Monoclinic Ge2SSe from first principles

Ge2SSe was modelled from Ge2SSe (Pmn21; itself made from GeSe by substitution) by rearranging the S and Se atoms into a pattern of space group P21/c.

How was it computed?
Structure relaxed by rev-vdW-DF2 in the program Quantum ESPRESSO. Also run on that structure: the hybrid HSE06@PBE (GPAW) and TASK (GPAW).

Computing times, on virtual CPUs of a shared server
Method | k-points | One run
rev-vdW-DF2 (Quantum ESPRESSO) | 4×4×2 | not given
TASK (GPAW) | 4×4×2 | 4.8 min on 4 CPUs
HSE06@PBE (GPAW) | 2×2×1 | 65 s on 2 CPUs
One run is the wall time to compute the 16-atom cell from scratch, at fixed geometry with those k-points, plus any analysis of its bands, orbitals and charges, which differs between methods.

The HSE06@PBE k-mesh misses a band edge, which was reached by a step of 0.30 eV along the rev-vdW-DF2 bands. The formation energy's elemental references include the S8 molecule.

Where are the atoms?
Monoclinic, P21/c (No. 14), with a = 5.761 Å, b = 10.832 Å, c = 5.750 Å, β = 97.5°
S 4e (0.123, 0.3506, 0.130)
Se 4e (0.628, 0.1461, 0.118)
Ge 4e (0.692, 0.3793, 0.074), 4e (0.173, 0.1290, 0.062)

What does the calculation predict?
Band gap (eV): rev-vdW-DF2 gives 0.87, HSE06@PBE gives 1.40, TASK gives 1.44
Formation energy (eV/atom): rev-vdW-DF2 gives −0.323
Volume per atom (Å³): rev-vdW-DF2 gives 22.23
Harmonic-mean electron mass (m_e): rev-vdW-DF2 gives 0.263, TASK gives 0.276

In rev-vdW-DF2 the gap is indirect; the valence edge is mainly Se p and S p; the conduction edge is mainly Ge p. Local-orbital optB88-vdW in the program SIESTA disagrees on the volume per atom, giving 24.14 Å³. rVV10 in the program VASP disagrees on the volume per atom, giving 23.86 Å³.

What has been measured?
The measured band gap is 1.28 eV (quoted by Lin et al., 2026; one of 2 reports; on samples of about this composition whose sites are disordered), while HSE06@PBE gives 1.40 eV.

What is known of its stability?
The polar vibrations of monochalcogenides of Ge, Sn or Pb are sensitive to the pseudopotential, the basis and, with a narrow gap or none, the k-mesh. Under one functional, two programs can differ on them by tens of cm⁻¹, and even on whether the cell is stable, so a difference between methods needn't come from the functional. At 0 K, local-orbital optB88-vdW in the program SIESTA finds no imaginary vibration at the zone centre.